Relaxed structures: Sc2PdCu2

Films of Sc2PdCu2 were cut with (100) or (101) faces. Each has the bulk's composition, and bare surfaces. Indices refer to the conventional cell of the ordered crystal (P4/mbm). The in-plane lattice was held at the bulk's, and all atoms relaxed.

Sc2PdCu2 (P4/mbm), relaxed in PBEsol:
{"group": "P4/mbm", "cell": {"a": 6.842, "c": 3.447}, "sites": [["Cu", "4h", 0.1232, 0.3768, 0.5], ["Pd", "2b", 0, 0, 0.5], ["Sc", "4g", 0.1778, 0.6778, 0]]}

Sc2PdCu2 (P4/mbm), relaxed in r2SCAN+rVV10:
{"group": "P4/mbm", "cell": {"a": 6.875, "c": 3.458}, "sites": [["Cu", "4h", 0.1228, 0.3772, 0.5], ["Pd", "2b", 0, 0, 0.5], ["Sc", "4g", 0.1781, 0.6781, 0]]}

The (100) surface of Sc2PdCu2 (P4/mbm), 13.7 Å film, relaxed in r2SCAN:
20
Lattice="6.8975 0 0 0 3.4763 0 0 0 25.7331" pbc="T T F"
Sc 5.074 0 6.733
Cu 1.077 1.738 6.827
Pd 3.463 1.738 7.897
Cu 6.111 1.738 8.379
Sc 1.22 0 8.895
Sc 4.814 0 9.982
Cu 2.616 1.738 10.364
Pd 0.045 1.738 11.068
Cu 4.33 1.738 12.026
Sc 2.29 0 12.403
Sc 5.739 0 13.33
Cu 0.881 1.738 13.707
Pd 3.493 1.738 14.665
Cu 6.065 1.738 15.37
Sc 1.365 0 15.751
Sc 4.669 0 16.838
Cu 2.662 1.738 17.354
Pd 0.014 1.738 17.836
Cu 4.526 1.738 18.906
Sc 1.625 0 19

The (100) surface of Sc2PdCu2 (P4/mbm), 13.7 Å film, relaxed in PBEsol:
20
Lattice="6.8417 0 0 0 3.4472 0 0 0 25.7331" pbc="T T F"
Sc 5.074 0 6.778
Cu 1.054 1.724 6.875
Pd 3.438 1.724 7.927
Cu 6.054 1.724 8.445
Sc 1.209 0 8.936
Sc 4.746 0 9.998
Cu 2.584 1.724 10.387
Pd 0.036 1.724 11.09
Cu 4.304 1.724 12.032
Sc 2.288 0 12.421
Sc 5.709 0 13.313
Cu 0.883 1.724 13.701
Pd 3.457 1.724 14.643
Cu 6.005 1.724 15.346
Sc 1.325 0 15.735
Sc 4.63 0 16.797
Cu 2.633 1.724 17.288
Pd 0.017 1.724 17.806
Cu 4.475 1.724 18.858
Sc 1.653 0 18.955

The (100) surface of Sc2PdCu2 (P4/mbm), 13.7 Å film, relaxed in r2SCAN+rVV10:
20
Lattice="6.8724 0 0 0 3.4604 0 0 0 25.7331" pbc="T T F"
Sc 5.065 0 6.739
Cu 1.072 1.73 6.837
Pd 3.45 1.73 7.913
Cu 6.091 1.73 8.395
Sc 1.22 0 8.905
Sc 4.794 0 9.988
Cu 2.602 1.73 10.372
Pd 0.042 1.73 11.078
Cu 4.312 1.73 12.027
Sc 2.277 0 12.407
Sc 5.713 0 13.326
Cu 0.876 1.73 13.706
Pd 3.478 1.73 14.655
Cu 6.039 1.73 15.361
Sc 1.357 0 15.746
Sc 4.656 0 16.828
Cu 2.655 1.73 17.338
Pd 0.014 1.73 17.82
Cu 4.508 1.73 18.896
Sc 1.629 0 18.994

The (101) surface of Sc2PdCu2 (P4/mbm), 12.3 Å film, relaxed in r2SCAN:
40
Lattice="6.8975 0 0 0 7.724 0 0 0 24.8149" pbc="T T F"
Cu 1.474 2.361 6.634
Sc 4.724 4.769 6.659
Pd 3.773 2.347 7.53
Cu 6.31 2.966 7.452
Sc 2.213 7.525 7.589
Cu 2.215 4.639 7.765
Sc 5.602 0.395 8.061
Pd 6.699 5.43 8.504
Cu 4.059 6.074 8.701
Sc 1.325 2.547 9.228
Sc 4.776 3.562 9.678
Cu 0.754 7.622 9.707
Pd 3.388 0.694 10.009
Cu 6.049 1.447 10.538
Sc 2.112 5.592 10.486
Sc 5.407 6.604 11.013
Cu 2.635 3.064 11.398
Pd 6.88 3.806 11.626
Sc 1.326 0.988 12.113
Cu 4.153 4.676 12.206
Cu 0.704 6.159 12.608
Sc 4.775 2.124 12.702
Pd 3.431 7.03 13.189
Cu 6.083 0.047 13.417
Sc 1.959 4.232 13.802
Cu 2.6 1.665 14.277
Sc 5.56 5.244 14.329
Pd 6.837 2.417 14.806
Cu 4.203 3.214 15.108
Sc 1.327 7.273 15.137
Sc 4.774 0.565 15.587
Cu 0.61 4.761 16.114
Pd 3.25 5.406 16.311
Sc 2.153 2.717 16.754
Cu 5.663 6.196 17.05
Sc 5.662 3.311 17.226
Pd 0.324 0.765 17.285
Cu 2.861 0.146 17.363
Cu 4.922 0.751 18.18
Sc 1.276 6.067 18.156

The (101) surface of Sc2PdCu2 (P4/mbm), 12.3 Å film, relaxed in PBEsol:
40
Lattice="6.8417 0 0 0 7.661 0 0 0 24.8149" pbc="T T F"
Cu 1.451 2.356 6.662
Sc 4.672 4.757 6.7
Cu 6.243 2.969 7.491
Pd 3.728 2.331 7.584
Sc 2.213 7.487 7.613
Cu 2.201 4.613 7.804
Sc 5.571 0.407 8.086
Pd 6.642 5.4 8.548
Cu 4.033 6.048 8.752
Sc 1.306 2.535 9.243
Sc 4.736 3.562 9.702
Cu 0.765 7.573 9.722
Pd 3.369 0.706 10.034
Cu 5.994 1.456 10.54
Sc 2.091 5.543 10.502
Sc 5.377 6.572 11.032
Cu 2.607 3.035 11.393
Pd 6.819 3.78 11.64
Sc 1.308 0.978 12.119
Cu 4.133 4.643 12.195
Cu 0.712 6.105 12.62
Sc 4.729 2.108 12.696
Pd 3.398 6.967 13.175
Cu 6.028 0.051 13.422
Sc 1.956 4.175 13.783
Cu 2.573 1.631 14.275
Sc 5.512 5.204 14.312
Pd 6.79 2.38 14.781
Cu 4.186 3.175 15.093
Sc 1.315 7.185 15.113
Sc 4.727 0.552 15.572
Cu 0.612 4.699 16.063
Pd 3.221 5.348 16.267
Sc 2.15 2.679 16.729
Cu 5.622 6.134 17.01
Pd 0.307 0.756 17.231
Sc 5.634 3.261 17.202
Cu 2.822 0.117 17.324
Sc 1.251 5.991 18.115
Cu 4.872 0.73 18.153

The (101) surface of Sc2PdCu2 (P4/mbm), 12.3 Å film, relaxed in r2SCAN+rVV10:
40
Lattice="6.8724 0 0 0 7.6944 0 0 0 24.8149" pbc="T T F"
Cu 1.467 2.369 6.649
Sc 4.707 4.742 6.67
Cu 6.28 2.944 7.479
Pd 3.751 2.324 7.567
Sc 2.209 7.501 7.598
Cu 2.209 4.62 7.785
Sc 5.587 0.378 8.066
Pd 6.678 5.395 8.537
Cu 4.044 6.046 8.713
Sc 1.317 2.542 9.244
Sc 4.758 3.549 9.696
Cu 0.757 7.592 9.719
Pd 3.378 0.689 10.037
Cu 6.022 1.438 10.538
Sc 2.115 5.578 10.501
Sc 5.394 6.57 11.013
Cu 2.619 3.057 11.406
Pd 6.851 3.788 11.643
Sc 1.31 0.997 12.121
Cu 4.143 4.654 12.211
Cu 0.706 6.14 12.604
Sc 4.746 2.103 12.694
Pd 3.415 7.006 13.172
Cu 6.055 0.043 13.409
Sc 1.958 4.225 13.802
Cu 2.586 1.662 14.276
Sc 5.551 5.216 14.314
Pd 6.814 2.411 14.778
Cu 4.194 3.202 15.096
Sc 1.322 7.245 15.119
Sc 4.754 0.558 15.571
Cu 0.608 4.748 16.102
Pd 3.242 5.399 16.278
Sc 2.151 2.722 16.749
Cu 5.645 6.174 17.03
Pd 0.315 0.776 17.248
Sc 5.645 3.293 17.217
Cu 2.844 0.156 17.336
Sc 1.27 6.052 18.145
Cu 4.903 0.731 18.166
